Relaxed structures: Hf5Al2C3

In Hf5Al2C3, every Hf atom was replaced by Zr or Ta. Each began in the structure of Hf5Al2C3, and the atoms and the lattice relaxed within its symmetry.

Hf5Al2C3 (R-3m), relaxed in LAK (VASP):
{"group": "R-3m", "cell": {"a": 3.29, "c": 51.169}, "sites": [["Al", "6c", 0, 0, 0.4036], ["C", "3a", 0, 0, 0], ["C", "6c", 0, 0, 0.1395], ["Hf", "3b", 0, 0, 0.5], ["Hf", "6c", 0, 0, 0.217], ["Hf", "6c", 0, 0, 0.3088]]}

Zr5Al2C3 (R-3m), relaxed in PBE (VASP):
{"group": "R-3m", "cell": {"a": 3.332, "c": 51.821}, "sites": [["Al", "6c", 0, 0, 0.4036], ["C", "3a", 0, 0, 0], ["C", "6c", 0, 0, 0.1393], ["Zr", "3b", 0, 0, 0.5], ["Zr", "6c", 0, 0, 0.2168], ["Zr", "6c", 0, 0, 0.3089]]}

Zr5Al2C3 (R-3m), relaxed in LAK (VASP):
{"group": "R-3m", "cell": {"a": 3.353, "c": 52.077}, "sites": [["Al", "6c", 0, 0, 0.4036], ["C", "3a", 0, 0, 0], ["C", "6c", 0, 0, 0.1393], ["Zr", "3b", 0, 0, 0.5], ["Zr", "6c", 0, 0, 0.217], ["Zr", "6c", 0, 0, 0.3088]]}

Ta5Al2C3 (R-3m), relaxed in LAK (VASP):
{"group": "R-3m", "cell": {"a": 3.107, "c": 50.024}, "sites": [["Al", "6c", 0, 0, 0.4034], ["C", "3a", 0, 0, 0], ["C", "6c", 0, 0, 0.1404], ["Ta", "3b", 0, 0, 0.5], ["Ta", "6c", 0, 0, 0.2186], ["Ta", "6c", 0, 0, 0.3082]]}

Ta5Al2C3 (R-3m), held on the lattice of Hf5Al2C3, relaxed in PBE (VASP):
{"group": "R-3m", "cell": {"a": 3.283, "c": 51.121}, "sites": [["Al", "6c", 0, 0, 0.4038], ["C", "3a", 0, 0, 0], ["C", "6c", 0, 0, 0.1405], ["Ta", "3b", 0, 0, 0.5], ["Ta", "6c", 0, 0, 0.2162], ["Ta", "6c", 0, 0, 0.3096]]}

Ta5Al2C3 (R-3m), held on the lattice of Hf5Al2C3, relaxed in LAK (VASP):
{"group": "R-3m", "cell": {"a": 3.29, "c": 51.171}, "sites": [["Al", "6c", 0, 0, 0.4036], ["C", "3a", 0, 0, 0], ["C", "6c", 0, 0, 0.1408], ["Ta", "3b", 0, 0, 0.5], ["Ta", "6c", 0, 0, 0.217], ["Ta", "6c", 0, 0, 0.3095]]}
